Magnetic moments of La4RhNi6Sb6 (Im-3m)

The starting structure is that of Tb4Rh7Sb6 (Im-3m), with the Rh on one of its sites replaced by Ni, and Tb replaced by La.

Method
VASP relaxed the atoms and the lattice in PBE, with PBE PAW potentials (Ni_pv, Rh_pv, Sb, La), a 520 eV cutoff, Gaussian smearing of 0.1 eV and 4×4×4 k-points along the computed cell's own vectors. The spins are collinear and spin–orbit coupling is left out, so no moment has an orbital part. An atom's moment is the part within a sphere round it, so the atoms' moments needn't add up to the cell's.

Computing times, on virtual CPUs of a shared Intel Xeon server
Method | k-points | Work | Runs | Total CPU time
PBE (VASP) | 4×4×4 | 1 cell of 17 atoms, relaxed | 4 | 3.5 h
A total includes any relaxation, mostly from another method's geometry, and further runs for band edges, spin states, other properties or references, whose cells and meshes can differ.

The PBE formation energy is against the pure elements, each relaxed by the same method, and has no fitted corrections. In a test on known compounds, such values lay typically 0.05 eV per atom from measured enthalpies, and over 0.18 in one case of ten. It doesn't show whether the crystal is stable against other compounds.

Structure
The crystal is cubic (Im-3m). Its 17-atom cell in POSCAR format:
La4RhNi6Sb6
1.0
-4.4425 4.4425 4.4425
4.4425 -4.4425 4.4425
4.4425 4.4425 -4.4425
Ni Rh Sb La
6 1 6 4
Direct
0.75 0.25 0.5
0.75 0.5 0.25
0.5 0.25 0.75
0.25 0.5 0.75
0.25 0.75 0.5
0.5 0.75 0.25
0 0 0
0.6772 0.6772 0
0.3228 0 0.3228
0 0.3228 0.3228
0.3228 0.3228 0
0.6772 0 0.6772
0 0.6772 0.6772
0 0 0.5
0 0.5 0
0.5 0 0
0.5 0.5 0.5

Spin moments in μB, in the same order of atoms:
PBE: 0.00 0.00 0.00 0.00 0.00 0.00 0.00 0.00 0.00 0.00 0.00 0.00 0.00 0.00 0.00 0.00 0.00

Results
Property | Method and value
Net spin moment of the 17-atom cell | PBE gives 0.00 μB
Formation energy | PBE gives −0.611 eV/atom
Volume | PBE gives 20.63 Å³ per atom

In PBE the state given has no atom with a moment of 0.1 μB or more, and no gap or one of under 0.1 eV. Its spins started with sizes of 1.5 μB on Ni. The crystal was first relaxed from a start with parallel spins, and two other patterns of signs were then tried at that geometry. Both ended with much the same moments as the first. An order that wasn't tried may lie lower. The relaxation kept the symmetry of the atoms and their starting spins. Any distortions of under 0.02 Å were then averaged out.